Relaxed structures: GeSb2Te4

Sheets with different numbers of (0001) layers were taken from layered GeSb2Te4, stacked as in the bulk. Each sheet stands free in vacuum, and its atoms and in-plane lattice relaxed.

GeSb2Te4 (R3m), relaxed in r2SCAN+rVV10 (VASP):
{"group": "R3m", "cell": {"a": 4.247, "c": 42.011}, "sites": [["Ge", "3a", 0, 0, 0.5715], ["Sb", "3a", 0, 0, 0.426], ["Sb", "3a", 0, 0, 0.9973], ["Te", "3a", 0, 0, 0.1334], ["Te", "3a", 0, 0, 0.2892], ["Te", "3a", 0, 0, 0.711], ["Te", "3a", 0, 0, 0.8716]]}

A sheet of GeSb2Te4 (R3m), 1 layer, relaxed in r2SCAN+rVV10 (VASP):
7
Lattice="4.2198 0 0 -2.1099 3.6545 0 0 0 24.0227" pbc="T T F"
Te 0 0 6.463
Ge 2.11 1.218 7.861
Te 0 2.436 10.043
Sb 0 0 11.788
Te 2.11 1.218 13.807
Sb 0 2.436 15.823
Te 0 0 17.547

A sheet of GeSb2Te4 (R3m), 2 layers, relaxed in r2SCAN+rVV10 (VASP):
14
Lattice="4.2284 0 0 -2.1142 3.6619 0 0 0 37.7665" pbc="T T F"
Te 0 0 6.267
Ge 2.114 1.221 7.659
Te 0 2.441 9.842
Sb 0 0 11.578
Te 2.114 1.221 13.596
Sb 0 2.441 15.602
Te 0 0 17.332
Te 2.114 1.221 20.432
Ge 0 2.441 21.832
Te 0 0 23.993
Sb 2.114 1.221 25.738
Te 0 2.441 27.75
Sb 0 0 29.766
Te 2.114 1.221 31.483
